Relaxed structures from a DFT study of interstitial Al in Si3N4 (P63/m)

They can include metastable forms and reference structures, such as a clean host or a free molecule. Learned potentials proposed many of the starting structures, and made any amorphous part.

A periodic cell (AlN48Si36, charge +2, atomic moments summing to 0.5 μB), relaxed in r2SCAN:
85
Lattice="3.8028 -6.5866 5.8122 -7.6055 0 5.8122 -3.8028 -6.5866 -5.8122" pbc="T T T"
N -2.808 -8.751 -2.168
Si -1.422 -7.707 -2.173
N -6.228 -6.359 -2.174
N -2.445 -4.572 -2.169
N -1.014 -11.099 -0.742
Si -3.641 -9.196 -0.721
N -5.211 -8.505 -0.722
N -9.02 -6.765 -0.725
N -1.46 -6.778 -0.715
Si -6.244 -5.416 -0.715
Si -1.63 -5.061 -0.717
N -4.842 -4.405 -0.72
N -1.329 -1.839 -0.747
Si -0.224 -10.486 0.748
N -7.631 -8.761 0.732
N -2.809 -8.768 0.733
N -0.041 -8.779 0.713
Si -6.044 -8.075 0.735
Si -8.996 -7.72 0.741
Si -1.421 -7.73 0.732
N -6.228 -6.356 0.738
N -2.437 -4.573 0.732
Si -4.037 -3.902 0.729
N -3.824 -2.18 0.702
Si -2.255 -1.504 0.752
Si -2.454 -11.993 2.201
Si -5.42 -11.644 2.17
N -3.838 -10.963 2.19
N -1.045 -10.989 2.178
Si -3.633 -9.244 2.182
N -5.216 -8.547 2.182
N -9.05 -6.766 2.188
N -1.432 -6.778 2.182
Si -6.246 -5.407 2.185
Si 1.37 -5.403 2.165
Si -1.619 -5.053 2.184
Si -9.215 -5.042 2.192
N -7.626 -4.364 2.194
N -4.849 -4.384 2.178
N -0.016 -4.386 2.211
Si -7.423 -2.658 2.17
Si 0.189 -2.66 2.194
N -1.395 -1.946 2.178
N -6.282 -11.21 3.641
Si -0.25 -10.507 3.639
Si -7.84 -10.419 3.605
N -0.066 -8.779 3.634
N -7.638 -8.74 3.644
N -2.83 -8.738 3.633
Si 1.498 -8.163 3.6
Si -6.033 -8.075 3.632
Si -1.443 -7.721 3.631
N -6.216 -6.359 3.637
N -2.466 -4.606 3.629
Si -4.042 -3.9 3.627
N -3.817 -2.185 3.626
N -6.625 -2.12 3.643
Si -2.233 -1.493 3.637
Si -5.163 -1.138 3.625
N 1.501 -6.376 3.674
Si -5.38 -11.608 5.099
N -3.814 -10.944 5.091
Si -3.621 -9.228 5.088
N -5.214 -8.547 5.085
N -1.409 -6.767 5.08
Si -6.238 -5.426 5.089
Si 1.227 -5.369 5.123
Si -1.661 -5.046 5.085
N -7.634 -4.395 5.098
N -4.854 -4.384 5.084
N -0.082 -4.333 5.092
Si -7.372 -2.724 5.104
N -6.247 -11.181 6.54
N -2.818 -8.724 6.541
Si -6.051 -8.097 6.525
Si -1.405 -7.723 6.533
N 1.378 -6.356 6.535
N -2.471 -4.609 6.544
Si -4.04 -3.885 6.53
N -6.603 -2.164 6.545
N -6.216 -6.372 6.551
N -5.221 -8.554 7.993
N -1.424 -6.779 7.99
N -4.841 -4.386 7.994
Al -4.132 -6.56 10.312

A periodic cell (AlN48Si36, charge +1), relaxed in r2SCAN:
85
Lattice="3.8028 -6.5866 5.8122 -7.6055 0 5.8122 -3.8028 -6.5866 -5.8122" pbc="T T T"
N -2.806 -8.743 -2.179
N -6.234 -6.362 -2.173
N -2.461 -4.612 -2.17
N -1.031 -10.979 -0.743
Si -3.613 -9.252 -0.737
N -5.206 -8.563 -0.73
N -9.051 -6.771 -0.724
N -1.409 -6.784 -0.721
Si -6.262 -5.424 -0.724
Si -1.63 -5.065 -0.718
N -4.889 -4.377 -0.737
N -1.402 -2.054 -0.692
Si -0.242 -10.521 0.726
N -0.04 -8.798 0.724
N -7.63 -8.734 0.733
N -2.813 -8.72 0.732
Si -6.028 -8.087 0.723
Si -9.025 -7.715 0.729
Si -1.397 -7.742 0.707
N -6.204 -6.368 0.731
N -2.557 -4.666 0.701
Si -4.097 -3.886 0.717
N -3.83 -2.185 0.721
Si -2.24 -1.508 0.734
Si -2.451 -12.022 2.171
Si -5.395 -11.633 2.182
N -3.811 -10.952 2.169
N -1.047 -11.004 2.174
Si -3.618 -9.242 2.175
N -5.201 -8.55 2.172
N -9.049 -6.774 2.183
N -1.235 -6.713 2.181
Al 0.612 -5.775 2.182
Si -6.245 -5.435 2.193
Si -9.226 -5.056 2.185
Si -1.772 -4.961 2.183
N -7.627 -4.407 2.198
N -4.882 -4.368 2.188
N -0.243 -4.259 2.186
Si -7.395 -2.704 2.188
Si 0.152 -2.622 2.188
N -1.414 -1.884 2.191
N -6.243 -11.178 3.633
Si -0.255 -10.52 3.632
Si -7.82 -10.436 3.637
N -0.04 -8.797 3.633
N -7.624 -8.74 3.631
N -2.811 -8.706 3.618
Si -6.022 -8.097 3.624
Si -9.016 -7.721 3.628
N 1.539 -6.466 3.617
N -6.613 -2.179 3.645
N -3.836 -2.179 3.648
Si -2.249 -1.493 3.641
Si -5.21 -1.136 3.639
Si 1.574 -8.233 3.671
Si -1.391 -7.735 3.655
N -6.175 -6.375 3.653
N -2.551 -4.656 3.667
Si -4.092 -3.879 3.654
N -0.01 -4.399 5.045
Si -5.415 -11.635 5.089
N -3.825 -10.963 5.091
Si -3.596 -9.257 5.081
N -5.199 -8.609 5.062
N -1.406 -6.777 5.089
Si -6.209 -5.443 5.116
Si 1.395 -5.429 5.061
Si -1.621 -5.053 5.086
N -7.62 -4.434 5.138
N -4.869 -4.366 5.121
Si -7.397 -2.708 5.114
N -6.253 -11.188 6.542
N -2.806 -8.744 6.545
Si -6.034 -8.229 6.51
N 1.396 -6.37 6.511
N -2.443 -4.592 6.54
Si -4.027 -3.843 6.541
Si -1.392 -7.722 6.553
N -6.064 -6.467 6.565
N -6.61 -2.164 6.554
N -5.238 -8.681 7.996
N -1.359 -6.77 7.998
Si -4.498 -6.214 8.001
N -4.79 -4.42 7.998

A periodic cell (AlN48Si36, charge -1), relaxed in r2SCAN:
85
Lattice="3.8028 -6.5866 5.8122 -7.6055 0 5.8122 -3.8028 -6.5866 -5.8122" pbc="T T T"
N -2.726 -8.757 -2.183
N -6.16 -6.393 -2.163
N -2.407 -4.615 -2.17
N -5.143 -8.593 -0.761
N -0.981 -10.982 -0.74
Si -3.539 -9.289 -0.745
N -8.989 -6.789 -0.729
N -1.484 -6.778 -0.681
Si -6.214 -5.447 -0.697
Si -1.593 -5.047 -0.7
N -4.801 -4.432 -0.703
N -1.367 -1.926 -0.738
Si -0.19 -10.477 0.72
N -2.662 -8.915 0.698
N -7.616 -8.812 0.683
N 0.039 -8.767 0.709
Si -6.012 -8.194 0.68
Si -8.969 -7.735 0.729
Si -1.366 -7.745 0.736
N -2.377 -4.514 0.749
N -3.795 -2.194 0.733
Si -2.199 -1.524 0.722
N -6.214 -6.429 0.76
Si -4.006 -3.913 0.75
Si -3.549 -9.344 2.123
N -5.199 -8.807 2.072
Al -4.095 -6.669 2.05
Si -2.373 -12.045 2.19
Si -5.377 -11.657 2.179
N -3.764 -11.044 2.186
N -0.981 -11.011 2.185
N -9.017 -6.783 2.17
N -1.221 -6.791 2.193
Si 1.399 -5.413 2.217
Si -9.187 -5.061 2.18
Si -1.563 -5.068 2.182
N -7.608 -4.38 2.169
N -4.857 -4.402 2.205
N 0.022 -4.369 2.22
Si -7.381 -2.68 2.171
Si 0.244 -2.655 2.189
N -1.351 -1.961 2.173
Si -6.286 -5.521 2.315
Si -5.883 -7.868 3.548
N -6.208 -11.216 3.633
Si -0.188 -10.516 3.647
Si -7.761 -10.435 3.627
N -2.748 -8.798 3.594
N 0.031 -8.804 3.643
N -7.515 -8.732 3.599
Si 1.611 -8.095 3.617
Si -1.336 -7.761 3.621
N -2.428 -4.627 3.635
N -6.579 -2.168 3.636
N -3.786 -2.197 3.63
Si -2.184 -1.528 3.623
Si -5.172 -1.153 3.631
Si -8.904 -7.707 3.651
N 1.444 -6.375 3.65
Si -4.019 -3.906 3.652
N -6.697 -6.302 3.829
Si -5.378 -11.649 5.085
N -3.784 -10.974 5.091
Si -3.583 -9.244 5.065
N -5.122 -8.461 5.054
N -1.395 -6.815 5.076
Si 1.427 -5.427 5.094
Si -1.576 -5.09 5.081
N -4.84 -4.433 5.088
N 0.018 -4.417 5.084
Si -7.4 -2.62 5.1
Si -6.316 -5.368 5.168
N -7.646 -4.3 5.183
N -6.214 -11.191 6.535
N -2.763 -8.773 6.53
Si -5.983 -8.066 6.509
Si -1.375 -7.748 6.538
N 1.453 -6.385 6.542
N -2.43 -4.663 6.527
Si -4.011 -3.943 6.54
N -6.579 -2.14 6.542
N -6.188 -6.345 6.584
N -5.154 -8.535 7.976
N -1.4 -6.802 7.989
N -4.799 -4.395 8.009

A periodic cell (AlN48Si36, charge -3), relaxed in r2SCAN:
85
Lattice="3.8028 -6.5866 5.8122 -7.6055 0 5.8122 -3.8028 -6.5866 -5.8122" pbc="T T T"
N -2.831 -8.704 -2.18
N -2.495 -4.718 -2.188
Si -1.402 -7.691 -2.127
N -6.213 -6.325 -2.131
N -1.057 -10.93 -0.677
Si -3.609 -9.205 -0.717
N -5.193 -8.503 -0.722
N -9.001 -6.759 -0.72
N -1.387 -6.714 -0.701
Si -6.227 -5.397 -0.679
Si -1.57 -4.787 -0.656
N -4.835 -4.392 -0.682
N -1.627 -2.947 -0.51
Si -2.326 -1.475 0.567
N -7.62 -8.746 0.723
N -2.794 -8.696 0.744
Si -6.03 -8.075 0.734
Si -9.028 -7.732 0.729
Si -1.366 -7.67 0.731
Si -0.226 -10.449 0.768
N 0.011 -8.742 0.773
N -6.202 -6.358 0.761
N -2.565 -4.816 0.847
Si -4.032 -3.928 0.795
N -3.891 -2.225 0.856
Si -2.432 -11.941 2.242
Si -5.387 -11.601 2.23
N -3.809 -10.902 2.239
N -1.036 -10.927 2.224
Si -3.599 -9.196 2.201
N -5.198 -8.53 2.186
N -9.013 -6.801 2.184
N -1.362 -6.792 2.237
Si -6.241 -5.443 2.235
Si 1.333 -5.351 2.195
Si -9.238 -5.089 2.21
Si -1.63 -5.084 2.229
N -7.636 -4.426 2.187
N -4.862 -4.413 2.248
N -0.068 -4.328 2.165
Si -7.405 -2.719 2.171
Si 0.135 -2.6 2.151
N -1.424 -1.876 2.15
N 1.357 -6.265 3.641
N -6.503 -2.278 3.589
Si -2.219 -1.463 3.611
Si -5.185 -1.138 3.633
N -6.147 -11.005 3.673
Si -7.835 -10.512 3.657
Si -0.198 -10.481 3.676
N -7.639 -8.771 3.666
N -0.005 -8.79 3.699
N -2.804 -8.701 3.661
Si -6.041 -8.135 3.67
Si -1.34 -7.74 3.679
N -6.155 -6.415 3.659
N -2.442 -4.607 3.685
Si -4.022 -3.884 3.668
N -3.798 -2.168 3.678
Si 1.578 -8.126 4.214
Si -5.396 -11.609 5.111
N -3.803 -10.943 5.134
Si -3.611 -9.219 5.109
N -5.193 -8.53 5.136
N -1.419 -6.77 5.135
Si -6.16 -5.466 5.112
Si -1.607 -5.044 5.135
N -7.467 -4.439 5.062
N -4.766 -4.429 5.123
N -0.037 -4.331 5.131
Si -7.528 -2.655 5.05
Si 1.337 -5.404 5.151
N -6.649 -2.116 6.51
N -6.256 -11.198 6.561
N -2.804 -8.741 6.553
Si -1.392 -7.731 6.587
N -6.158 -6.36 6.595
N 1.362 -6.267 6.643
N -2.437 -4.583 6.596
Si -4.025 -3.871 6.57
Si -5.987 -8.083 6.653
N -1.336 -6.739 8.015
N -4.906 -4.255 7.992
N -5.13 -8.527 8.077
Al -4.139 -6.902 9.34

A periodic cell (AlN48Si36, charge -4, atomic moments summing to 0.5 μB), relaxed in r2SCAN:
85
Lattice="3.8028 -6.5866 5.8122 -7.6055 0 5.8122 -3.8028 -6.5866 -5.8122" pbc="T T T"
N -2.489 -4.64 -2.153
N -2.803 -8.76 -2.146
Si -5.957 -8.063 -2.129
Si -1.411 -7.712 -2.146
N -6.166 -6.342 -2.144
N -1.084 -10.985 -0.714
Si -3.601 -9.27 -0.69
N -5.147 -8.506 -0.668
N -1.447 -6.758 -0.695
Si -6.274 -5.42 -0.683
Si -1.592 -4.98 -0.69
N -4.852 -4.444 -0.686
N -8.8 -6.756 -0.648
N -1.566 -2.309 -0.514
Si -0.259 -10.505 0.735
N -0.107 -8.786 0.68
N -7.615 -8.81 0.771
N -2.826 -8.746 0.772
Si -6.044 -8.097 0.751
Si -8.98 -7.732 0.763
Si -1.438 -7.707 0.756
N -6.242 -6.382 0.763
N -2.471 -4.659 0.77
Si -4.043 -3.952 0.766
N -3.883 -2.231 0.828
Si -2.273 -1.588 0.793
Si -2.448 -12.036 2.189
Si -5.374 -11.653 2.208
N -1.049 -11.022 2.182
N -3.798 -10.95 2.216
Si -3.631 -9.234 2.227
N -5.217 -8.545 2.2
N -9.019 -6.766 2.219
N -1.47 -6.78 2.221
Si 1.316 -5.457 2.227
Si -6.273 -5.407 2.213
Si -9.212 -4.999 2.2
Si -1.669 -5.042 2.25
N -4.795 -4.539 2.176
N -7.625 -4.355 2.214
N -0.049 -4.378 2.204
Si 0.203 -2.664 2.171
N -1.355 -1.922 2.241
N -7.645 -8.784 3.641
Si -6.06 -8.09 3.646
N -6.205 -11.144 3.66
Si -7.844 -10.514 3.659
Si -0.274 -10.516 3.66
N -0.163 -8.843 3.662
N -2.884 -8.704 3.679
Al 1.584 -8.266 3.666
Si -1.428 -7.749 3.671
N -6.252 -6.378 3.665
N 1.268 -6.381 3.658
N -2.509 -4.561 3.677
Si -4.297 -3.734 3.673
N -5.965 -2.744 3.656
N -3.693 -2.116 3.695
Si -5.167 -1.155 3.666
Si -7.421 -2.526 4.99
Si -5.396 -11.664 5.122
N -3.827 -10.935 5.127
N -5.25 -8.548 5.081
N -1.452 -6.778 5.114
Si 1.329 -5.47 5.092
Si -6.264 -5.425 5.136
Si -1.663 -5.05 5.092
N -7.604 -4.359 5.106
N -0.042 -4.389 5.139
Si -3.652 -9.211 5.155
N -4.789 -4.533 5.182
N -6.307 -11.269 6.533
Si -6.104 -8.157 6.545
N -2.837 -8.704 6.572
Si -1.412 -7.736 6.577
N -6.263 -6.411 6.581
N 1.4 -6.413 6.553
N -2.429 -4.606 6.597
Si -4.033 -3.945 6.586
N -6.574 -2.154 6.569
N -5.397 -8.898 7.838
N -1.209 -6.748 7.978
N -4.869 -4.416 8.032
Si -3.648 -9.109 8.15
Si -3.666 -7.228 9.482

A periodic cell (AlN48Si36, charge -1), relaxed in r2SCAN:
85
Lattice="3.8028 -6.5866 5.8122 -7.6055 0 5.8122 -3.8028 -6.5866 -5.8122" pbc="T T T"
N -2.842 -8.732 -2.197
N -6.229 -6.37 -2.175
N -2.465 -4.627 -2.181
Si -3.617 -9.256 -0.742
N -5.221 -8.568 -0.743
N -9.037 -6.768 -0.742
N -1.45 -6.798 -0.742
Si -6.246 -5.43 -0.726
Si -1.628 -5.081 -0.733
N -4.856 -4.408 -0.728
N -1.424 -2.025 -0.726
N -1.157 -10.85 -0.638
N -7.65 -8.78 0.705
N -2.839 -8.709 0.719
Si -6.05 -8.114 0.714
Si -9.027 -7.731 0.714
Si -1.408 -7.727 0.718
N -6.221 -6.39 0.708
N -2.503 -4.641 0.705
Si -4.063 -3.905 0.721
N -3.845 -2.189 0.721
Si -2.253 -1.511 0.716
Si -0.253 -10.48 0.752
N -0.051 -8.781 0.758
N -3.769 -10.949 2.137
Al 1.202 -5.429 2.09
Si -2.428 -12.02 2.176
Si -5.358 -11.593 2.172
N -1.028 -11.014 2.202
Si -3.623 -9.23 2.166
N -5.211 -8.554 2.156
N -9.041 -6.794 2.172
N -1.422 -6.769 2.183
Si -6.26 -5.447 2.161
Si -9.232 -5.064 2.169
Si -1.675 -5.04 2.173
N -7.635 -4.399 2.169
N -4.869 -4.404 2.169
N -0.166 -4.294 2.172
Si -7.446 -2.671 2.178
Si 0.138 -2.636 2.173
N -1.429 -1.907 2.172
N -6.058 -10.963 3.624
Si -0.242 -10.512 3.642
N -7.65 -8.821 3.647
N -2.832 -8.734 3.629
Si -6.064 -8.155 3.622
Si 1.527 -8.186 3.63
Si -9.008 -7.766 3.624
Si -1.43 -7.729 3.632
N -6.223 -6.409 3.588
N -2.508 -4.633 3.636
Si -4.076 -3.91 3.631
N -6.6 -2.208 3.632
N -3.844 -2.195 3.627
Si -2.257 -1.507 3.628
Si -5.212 -1.14 3.626
Si -7.814 -10.613 3.698
N -0.07 -8.79 3.653
N 1.48 -6.427 3.661
Si -6.261 -5.476 5.048
Si -5.389 -11.616 5.078
N -3.794 -10.965 5.119
Si -3.622 -9.249 5.088
N -5.205 -8.576 5.079
N -1.435 -6.781 5.084
Si 1.362 -5.408 5.101
Si -1.632 -5.055 5.073
N -7.638 -4.412 5.067
N -4.867 -4.423 5.079
N -0.041 -4.393 5.056
Si -7.425 -2.702 5.084
N -6.306 -6.455 6.42
N -6.278 -11.219 6.52
N -2.821 -8.74 6.547
Si -6.064 -8.129 6.515
Si -1.415 -7.72 6.547
N 1.389 -6.378 6.533
N -2.433 -4.589 6.534
Si -4.041 -3.917 6.529
N -6.634 -2.158 6.529
N -5.307 -8.726 7.981
N -1.354 -6.754 7.995
N -4.812 -4.422 7.985
Si -4.186 -6.237 8.807

A periodic cell (AlN48Si36, charge -3), relaxed in r2SCAN:
85
Lattice="3.8028 -6.5866 5.8122 -7.6055 0 5.8122 -3.8028 -6.5866 -5.8122" pbc="T T T"
Si -1.412 -7.689 -2.153
N -2.489 -4.641 -2.152
N -2.799 -8.754 -2.147
Si -5.955 -8.083 -2.116
N -6.195 -6.364 -2.136
N -1.069 -10.976 -0.719
Si -3.589 -9.277 -0.691
N -5.149 -8.525 -0.66
N -8.856 -6.778 -0.693
N -1.446 -6.742 -0.696
Si -6.276 -5.417 -0.676
Si -1.594 -4.958 -0.685
N -4.854 -4.446 -0.673
N -1.632 -2.401 -0.457
Si -0.253 -10.508 0.737
N -0.12 -8.789 0.659
Si -1.441 -7.713 0.741
N -7.612 -8.784 0.757
N -2.829 -8.75 0.772
Si -6.035 -8.08 0.76
Si -8.995 -7.723 0.759
N -6.234 -6.361 0.779
N -2.487 -4.694 0.798
Si -4.046 -3.948 0.781
Si -2.297 -1.603 0.818
N -3.906 -2.231 0.859
Si -2.444 -12.043 2.192
Si -5.39 -11.652 2.22
N -3.805 -10.967 2.208
N -1.051 -11.029 2.189
Si -3.63 -9.246 2.224
N -5.211 -8.54 2.198
N -1.433 -6.807 2.224
N -9.014 -6.748 2.206
Si 1.371 -5.465 2.214
Si -6.282 -5.377 2.232
Si -1.612 -5.085 2.226
Si -9.212 -4.976 2.193
N -4.814 -4.464 2.234
N -0.013 -4.399 2.211
N -7.623 -4.32 2.228
Si 0.207 -2.67 2.182
N -1.367 -1.953 2.259
N -7.649 -8.758 3.628
Si -6.061 -8.078 3.634
N -6.201 -11.105 3.652
Si -7.839 -10.481 3.652
Si -0.271 -10.52 3.666
N -0.149 -8.851 3.672
N -2.878 -8.72 3.677
Al 1.621 -8.341 3.663
Si -1.419 -7.775 3.675
N -6.237 -6.361 3.664
N 1.435 -6.41 3.651
N -2.436 -4.629 3.682
Si -4.037 -3.893 3.676
N -6.243 -2.408 3.653
N -3.691 -2.203 3.699
Si -5.069 -1.174 3.665
Si -7.509 -2.481 5.042
Si -5.415 -11.663 5.105
N -3.837 -10.945 5.129
Si -3.668 -9.216 5.145
N -5.255 -8.543 5.059
N -1.423 -6.803 5.126
Si 1.378 -5.483 5.092
Si -6.259 -5.4 5.12
Si -1.602 -5.088 5.123
N -4.795 -4.456 5.134
N -0.006 -4.41 5.126
N -7.596 -4.333 5.105
N -6.314 -11.295 6.522
Si -6.125 -8.158 6.512
N -2.875 -8.686 6.57
Si -1.437 -7.751 6.594
N -6.228 -6.4 6.561
N 1.403 -6.427 6.558
N -2.429 -4.622 6.583
Si -4.022 -3.915 6.572
N -6.601 -2.133 6.569
N -5.463 -8.971 7.779
N -1.271 -6.769 8.02
N -4.851 -4.389 8.013
Si -3.741 -9.058 8.102
Si -3.798 -7.173 9.483

A periodic cell (AlN48Si36, charge -2, atomic moments summing to 0.4 μB), relaxed in r2SCAN:
85
Lattice="3.8028 -6.5866 5.8122 -7.6055 0 5.8122 -3.8028 -6.5866 -5.8122" pbc="T T T"
N -2.81 -8.748 -2.133
N -6.215 -6.383 -2.142
N -2.471 -4.628 -2.124
N -1.092 -10.934 -0.702
Si -3.605 -9.273 -0.686
N -5.182 -8.547 -0.682
N -8.925 -6.782 -0.687
N -1.452 -6.791 -0.684
Si -6.268 -5.433 -0.678
Si -1.607 -5.06 -0.686
N -4.848 -4.455 -0.671
N -1.388 -2.163 -0.591
Si -0.252 -10.513 0.746
N -7.611 -8.771 0.745
N -0.099 -8.796 0.701
N -2.836 -8.759 0.776
Si -6.029 -8.087 0.759
Si -8.983 -7.706 0.782
Si -1.438 -7.743 0.761
N -6.228 -6.37 0.777
N -2.455 -4.643 0.774
Si -4.035 -3.933 0.77
N -3.826 -2.215 0.787
Si -2.213 -1.569 0.758
Si -2.436 -12.047 2.195
Si -5.399 -11.652 2.227
N -3.803 -10.99 2.197
N -1.042 -11.036 2.203
Si -3.635 -9.266 2.225
N -5.208 -8.555 2.196
N -1.446 -6.804 2.226
N -9.016 -6.74 2.223
Si -6.272 -5.392 2.228
Si 1.361 -5.426 2.182
Si -1.617 -5.081 2.221
Si -9.203 -4.941 2.2
N -4.816 -4.444 2.222
N -0.029 -4.391 2.211
N -7.6 -4.32 2.245
Si 0.204 -2.671 2.224
N -1.377 -1.962 2.237
N -7.645 -8.778 3.639
Al 1.575 -8.284 3.626
Si -6.052 -8.118 3.645
N 1.456 -6.363 3.623
N -6.145 -11.024 3.657
Si -7.829 -10.518 3.657
Si -0.266 -10.526 3.675
N -0.15 -8.847 3.691
N -2.874 -8.74 3.678
Si -1.434 -7.774 3.68
Si -9.01 -7.715 3.659
N -6.214 -6.389 3.658
N -2.439 -4.628 3.678
Si -4.032 -3.924 3.67
N -3.769 -2.219 3.677
Si -2.203 -1.518 3.676
Si -5.148 -1.19 3.709
N -6.436 -2.348 3.751
Si -5.418 -11.653 5.108
N -3.827 -10.966 5.141
Si -3.648 -9.244 5.148
N -5.233 -8.554 5.092
N -1.422 -6.797 5.128
Si -6.222 -5.475 5.125
Si 1.376 -5.447 5.098
Si -1.611 -5.082 5.129
N -4.811 -4.457 5.129
N -0.02 -4.406 5.118
N -7.597 -4.442 5.158
Si -7.374 -2.72 5.17
N -6.314 -11.293 6.526
Si -6.1 -8.185 6.543
N 1.405 -6.413 6.548
N -2.821 -8.726 6.572
Si -1.401 -7.754 6.585
N -6.214 -6.431 6.579
N -2.44 -4.619 6.587
Si -4.026 -3.897 6.567
N -6.569 -2.165 6.609
N -5.445 -9.036 7.838
N -4.89 -4.322 7.996
Si -3.715 -9.045 8.08
N -1.37 -6.804 8.058
Si -4.034 -6.81 9.175

A periodic cell (AlN48Si36, atomic moments summing to 0.4 μB), relaxed in r2SCAN:
85
Lattice="3.8028 -6.5866 5.8122 -7.6055 0 5.8122 -3.8028 -6.5866 -5.8122" pbc="T T T"
N -2.82 -8.752 -2.185
Si -1.424 -7.73 -2.178
N -6.245 -6.366 -2.167
N -2.468 -4.618 -2.177
N -1.045 -11.002 -0.731
Si -3.625 -9.254 -0.732
N -5.216 -8.555 -0.731
N -9.057 -6.782 -0.729
N -1.448 -6.787 -0.728
Si -6.259 -5.426 -0.722
Si -1.634 -5.065 -0.722
N -4.872 -4.399 -0.73
N -1.415 -2.006 -0.71
Si -0.247 -10.511 0.728
N -7.646 -8.769 0.731
N -0.054 -8.801 0.728
N -2.82 -8.738 0.721
Si -6.044 -8.103 0.724
Si -9.033 -7.734 0.726
Si -1.409 -7.729 0.726
N -6.225 -6.381 0.722
N -2.514 -4.637 0.711
Si -4.07 -3.899 0.722
N -3.839 -2.185 0.726
Si -2.251 -1.5 0.727
Si -2.434 -12.021 2.185
Si -5.348 -11.594 2.178
N -1.036 -11.014 2.181
N -3.781 -10.942 2.184
Si -3.61 -9.226 2.179
N -5.208 -8.556 2.174
N -9.058 -6.791 2.178
N -1.425 -6.767 2.182
Si -6.254 -5.44 2.175
Al 1.145 -5.432 2.171
Si -9.241 -5.071 2.183
Si -1.691 -5.035 2.179
N -7.645 -4.416 2.18
N -4.873 -4.393 2.18
N -0.187 -4.274 2.177
Si -7.428 -2.716 2.184
Si 0.13 -2.624 2.181
N -1.424 -1.881 2.186
N -6.211 -11.141 3.626
Si -0.251 -10.507 3.636
N -7.64 -8.761 3.632
N -0.058 -8.797 3.637
N -2.821 -8.734 3.639
Si -6.036 -8.102 3.63
Si -1.411 -7.724 3.638
N -6.209 -6.382 3.617
Si -4.073 -3.906 3.643
N -6.604 -2.21 3.63
N -3.84 -2.192 3.641
Si -2.256 -1.498 3.639
Si -5.214 -1.153 3.64
Si -7.827 -10.466 3.659
Si 1.532 -8.14 3.661
N 1.333 -6.438 3.691
N -2.508 -4.631 3.651
Si -5.414 -11.642 5.094
N -3.828 -10.97 5.099
Si -3.619 -9.256 5.09
N -5.213 -8.587 5.078
N -1.454 -6.779 5.097
Si -6.26 -5.456 5.083
Si 1.35 -5.442 5.083
Si -1.619 -5.053 5.079
N -7.64 -4.405 5.083
N -4.866 -4.408 5.103
N -0.025 -4.385 5.08
Si -7.428 -2.692 5.095
N -6.264 -11.203 6.537
Si -6.07 -8.133 6.517
Si -1.41 -7.732 6.541
N -6.277 -6.441 6.472
N 1.371 -6.367 6.543
N -2.413 -4.559 6.548
Si -4.029 -3.894 6.527
N -6.625 -2.17 6.543
N -2.804 -8.779 6.554
N -5.246 -8.62 7.997
N -1.376 -6.76 8
N -4.766 -4.483 8.007
Si -3.998 -6.359 8.132

A periodic cell (AlN48Si36, charge -5), relaxed in r2SCAN:
85
Lattice="3.8028 -6.5866 5.8122 -7.6055 0 5.8122 -3.8028 -6.5866 -5.8122" pbc="T T T"
N -2.485 -4.65 -2.156
N -2.811 -8.753 -2.147
Si -5.995 -8.064 -2.133
Si -1.409 -7.721 -2.146
N -6.164 -6.337 -2.147
N -1.098 -10.976 -0.709
Si -3.613 -9.257 -0.691
N -5.162 -8.504 -0.675
N -1.446 -6.761 -0.7
Si -6.271 -5.42 -0.686
Si -1.586 -4.981 -0.693
N -4.849 -4.437 -0.7
N -8.778 -6.755 -0.625
N -1.547 -2.306 -0.51
Si -0.26 -10.507 0.736
N -0.105 -8.788 0.682
N -7.614 -8.818 0.783
N -2.831 -8.733 0.769
Si -6.047 -8.102 0.75
Si -8.976 -7.732 0.764
Si -1.435 -7.705 0.751
N -6.228 -6.388 0.759
N -2.47 -4.663 0.761
Si -4.038 -3.951 0.755
N -3.875 -2.232 0.814
Si -2.266 -1.586 0.783
Si -2.449 -12.035 2.188
Si -5.364 -11.666 2.206
N -1.048 -11.013 2.187
N -3.794 -10.941 2.22
Si -3.622 -9.229 2.229
N -5.212 -8.545 2.201
N -9.017 -6.772 2.225
N -1.48 -6.777 2.21
Si -6.262 -5.412 2.21
Si 1.287 -5.447 2.233
Si -9.206 -5.002 2.199
Si -1.674 -5.037 2.248
N -4.774 -4.565 2.157
N -7.619 -4.373 2.2
N -0.066 -4.354 2.183
Si 0.193 -2.648 2.163
N -1.366 -1.911 2.245
Si -7.421 -2.528 2.364
N -7.644 -8.798 3.647
Si -6.06 -8.099 3.648
N -6.196 -11.155 3.663
Si -7.844 -10.539 3.663
Si -0.253 -10.489 3.656
N -0.123 -8.818 3.658
N -2.865 -8.703 3.677
Al 1.653 -8.171 3.667
Si -1.4 -7.736 3.669
N -6.243 -6.385 3.665
N 1.106 -6.336 3.66
N -2.508 -4.56 3.677
Si -4.321 -3.738 3.674
N -5.94 -2.872 3.668
N -3.729 -2.109 3.694
Si -5.295 -1.188 3.669
Si -7.394 -2.533 4.961
Si -5.386 -11.678 5.129
N -3.822 -10.931 5.126
N -5.241 -8.545 5.081
N -1.467 -6.777 5.118
Si 1.304 -5.457 5.086
Si -6.256 -5.434 5.142
Si -1.667 -5.048 5.094
N -7.599 -4.378 5.114
Si -3.637 -9.209 5.158
N -4.767 -4.57 5.2
N -0.058 -4.366 5.16
N -6.307 -11.271 6.534
N 1.403 -6.404 6.547
N -2.819 -8.72 6.574
Si -6.095 -8.163 6.556
Si -1.405 -7.734 6.581
N -6.274 -6.416 6.591
N -2.427 -4.601 6.604
Si -4.035 -3.955 6.598
N -6.57 -2.153 6.568
N -5.379 -8.897 7.838
N -1.183 -6.744 7.961
N -4.884 -4.413 8.039
Si -3.68 -7.192 9.477
